Relaxed structures: Pb4CdSe5

The amount of Al in Pb4CdSe5 was varied, by putting it in place of one Pb atom (site 1 of 2) in cells of 20 and 10 atoms. In each cell the atoms and the lattice relaxed.

Al substituting for Pb (site 1 of 2) in Pb4CdSe5 (I4/mmm), 12.5% Al, relaxed in PBEsol (VASP):
20
Lattice="4.2161 4.2161 0 4.2123 -4.2123 0 -2.108 -2.108 -14.8484" pbc="T T T"
Se -0.002 -4.214 -14.846
Se 2.106 -2.106 -12.138
Pb 0 0 -12.054
Pb 4.214 0.002 -11.96
Se 2.108 2.108 -11.988
Pb 2.106 -2.106 -8.969
Se 0 0 -9.002
Se 4.214 0.002 -8.877
Pb 2.108 2.108 -8.906
Se 2.106 -2.106 -5.981
Pb 0 0 -5.848
Pb 4.214 0.002 -5.834
Se 2.108 2.108 -5.481
Pb 2.106 -2.106 -2.882
Al 2.108 2.108 -2.855
Se 0 0 -2.84
Se 4.214 0.002 -2.808
Se 2.108 2.108 -0.284
Cd 4.214 0.002 -0.054
Cd 0 0 -0.027

Al substituting for Pb (site 1 of 2) in Pb4CdSe5 (I4/mmm), 25% Al, relaxed in PBEsol (VASP):
10
Lattice="0 -4.2007 0 -4.2007 0 0 2.1004 -2.1004 -14.5239" pbc="T T T"
Pb 0 -4.201 -11.774
Se -2.1 -2.1 -11.832
Se 0 -4.201 -8.818
Pb -2.1 -2.1 -8.662
Pb 0 -4.201 -5.719
Se -2.1 -2.1 -5.395
Se 0 -4.201 -2.787
Al -2.1 -2.1 -2.79
Se -2.1 -2.1 -0.255
Cd 0 -4.201 -0.064
